Mn2Fe4MgZnN2 (I4/mmm)

Mn2Fe4MgZnN2 was derived from MnFe2ZnN (P4/mmm) by replacing 50% of the Zn by Mg in an ordered pattern.

Method
Our DFT code relaxed the cell in r2SCAN, with our DFT code's soft PAW datasets, plane waves to 500 eV, Gaussian smearing of 0.1 eV. A copy was also relaxed with PBEsol (our DFT code).

Computing times, on virtual CPUs of a shared AMD EPYC server
Method | k-points | One run
r2SCAN (our DFT code) | 8×8×8 | 2 min on 1 CPU
r2SCAN (VASP) | 8×8×8 | not given
PBEsol (our DFT code) | 8×8×8 | 70 s on 1 CPU
r2SCAN+rVV10 (our DFT code) | 8×8×8 | 92 s on 1 CPU
OFR2 (VASP) | 8×8×8 | not given
HSEsol (our DFT code) | 8×8×8 | 90 s on 16 CPUs
HSE06 (VASP) | 4×4×4 | not given
PBEsol+DMFT (w2dynamics) | 10×10×10 | not given
One run is the wall time to compute the 10-atom cell from scratch, at fixed geometry with those k-points, plus any analysis of its bands, orbitals and charges, which differs between methods. DMFT's k-points and times are for primitive cells, which can have fewer atoms, and one run covers its bands and all the iterations of its loop.

r2SCAN tends to overstate a metal's moments. The formation energy's elemental references include antiferromagnetic fcc Mn. Bulk Mn2Fe4MgZnN2 was computed with parallel spins. At its relaxed geometry under PBEsol, the lower of two antiparallel starts ends within 15 meV per magnetic atom, so the true order is left open. That test may not hold for r2SCAN, which finds much larger moments.

Structure
The crystal is tetragonal (I4/mmm). Its primitive cell in fractional coordinates:
a, b, c = 5.563, 5.563, 5.563 Å; α, β, γ = 86.13°, 57.74°, 57.74°
N 0 0.25 0.25
N 0 0.75 0.75
Mn 0 0 0
Mn 0 0.5 0.5
Fe 0 0.5 0
Fe 0 0 0.5
Fe 0.5 0 0
Fe 0.5 0.5 0.5
Mg 0.5 0 0.5
Zn 0.5 0.5 0

Properties
Property | r2SCAN | PBEsol
Formation energy (eV/atom) | −0.138 | −0.223
Spin moment per atom (μB) | 1.63 | 0.78
Volume per atom (Å³) | 11.73 | 10.40
Bulk modulus (GPa) | 163 | 211

It has no band gap in r2SCAN, and the states at the Fermi level are mainly Fe d. It has none in HSEsol either. The machine-learned potential PET-OMat-S disagrees on the bulk modulus, giving 72 GPa. The hybrid HSE06 in our DFT code has no result, as its electronic state failed the program's own checks. Dynamical mean-field theory (PBEsol+DMFT in w2dynamics; U = 7.2 eV and J = 0.82 eV on Fe d; U = 6.8 eV and J = 0.76 eV on Mn d; a static U of 6 eV on N p) describes the paramagnet at 600 K. Such results depend on U and J, and some true Mott insulators stay metals. The paramagnet is a bad metal, in which d electrons of Mn scatter too strongly to form quasiparticles, so it has no mass enhancement. It has unscreened d moments of up to 3.0 μB.

Stability
At 0 K, PBEsol finds no imaginary vibration at the zone centre. Its r2SCAN energy of mixing from MnFe2ZnN and MnFe2MgN in the P4/mmm structure is +5 meV/atom.